Relaxed structures: HfTiO4

One point defect at a time was put into HfTiO4: Hf vacancy; F interstitial. The perfect cell has 24 atoms. Its lattice was held, and the atoms relaxed.

A neutral Hf vacancy in HfTiO4 (P-421m), 24-atom cell, spin-polarized, relaxed in PBE (VASP):
23
Lattice="0 6.7248 0 0 0 -6.7248 -6.2011 -3.3624 3.3624" pbc="T T T"
O -0.659 -0.33 -5.06
O -0.659 3.685 -5.06
Ti -0.903 1.677 -4.928
Hf -2.233 5.04 -4.942
O -2.171 1.677 -3.687
O -5.398 -1.685 -3.036
O -2.348 5.04 -2.934
Ti -5.349 1.677 -1.914
O -0.711 0.314 -1.676
O -3.946 0.394 -1.661
Hf -2.321 1.677 -1.657
O -3.946 2.961 -1.661
O -0.711 3.041 -1.676
Hf -3.921 -1.685 -1.564
Ti -0.713 5.04 -1.612
O -2.216 5.04 -0.361
O -5.528 -1.685 -0.305
O -5.885 1.677 0.058
O -2.04 1.677 0.349
O -3.948 -0.545 1.581
O -3.948 3.9 1.581
Ti -5.485 -1.685 1.802
O -5.565 1.677 2.996

A neutral F interstitial in HfTiO4 (P-421m), 24-atom cell, spin-polarized, relaxed in PBE (VASP):
25
Lattice="0 6.7248 0 0 0 -6.7248 -6.2011 -3.3624 3.3624" pbc="T T T"
O -0.814 -0.324 -4.979
Ti -1.002 1.513 -4.852
O -0.886 3.753 -4.912
Hf -2.513 5.03 -4.927
O -3.59 3.719 -3.658
O -2.344 1.497 -3.597
O -5.638 1.731 -3.55
F -5.674 -1.55 -2.952
O -2.203 5.471 -2.848
Hf -3.898 -1.804 -1.81
O -0.952 3.076 -1.663
O -4.113 0.362 -1.606
O -0.694 0.49 -1.499
Ti -5.606 1.542 -1.46
Hf -2.448 1.615 -1.47
Ti -0.853 5.255 -1.515
O -4.056 2.931 -1.38
O -5.616 -1.529 -0.422
O -2.401 5.141 -0.347
O -5.614 1.662 0.51
O -2.406 1.695 0.574
O -4.213 3.881 1.143
Ti -5.639 -1.382 1.434
O -4.119 -0.31 1.828
Hf -4.051 1.927 1.927
